Relaxed structures: HfZrTi2S8

The amount of Cl in HfZrTi2S8 was varied, by putting it in place of one S atom (site 3 of 4) in cells of 24 and 12 atoms. In each cell the atoms and the lattice relaxed.

Cl substituting for S (site 3 of 4) in HfZrTi2S8 (P2/m), 6.25% Cl, relaxed in PBE+D3(BJ) (VASP):
24
Lattice="0 6.9661 0 -6.0329 -3.4831 -0.0007 0.0012 3.4831 11.3392" pbc="T T T"
Ti -6.026 0 0.024
Ti -3.011 1.738 0.011
Ti -6.024 3.483 0.016
Ti -3.011 5.228 0.011
S -4.023 0 1.393
S -1.009 1.74 1.395
S -4.026 3.483 1.393
S -1.009 5.226 1.395
S -5.003 1.73 4.14
S -2.027 3.483 4.098
S -5.003 5.236 4.14
S -2.046 6.966 4.154
Hf -2.993 1.783 5.624
Zr -0.044 3.483 5.625
Hf -2.993 5.183 5.624
Zr -0.001 6.966 5.667
Cl -3.999 0 7.234
S -1.031 1.755 7.184
S -3.993 3.483 7.176
S -1.031 5.211 7.184
S -5.032 1.745 9.973
S -2.012 3.483 9.97
S -5.032 5.221 9.973
S -2.006 6.966 9.977

Cl substituting for S (site 3 of 4) in HfZrTi2S8 (P2/m), 12.5% Cl, relaxed in PBE+D3(BJ) (VASP):
12
Lattice="0 3.4708 0 6.0054 0 0.0094 -0.0174 0 -11.4106" pbc="T T T"
Ti -0.01 0 -11.377
Ti 2.992 1.735 -11.381
S 1.983 0 -9.996
S 4.983 1.735 -9.986
S 3.965 0 -7.289
S 1.017 1.735 -7.235
Hf 3.044 1.735 -5.789
Zr 5.946 0 -5.734
S 4.955 1.735 -4.178
Cl 2.025 0 -4.14
S 4.013 0 -1.354
S 0.999 1.735 -1.36
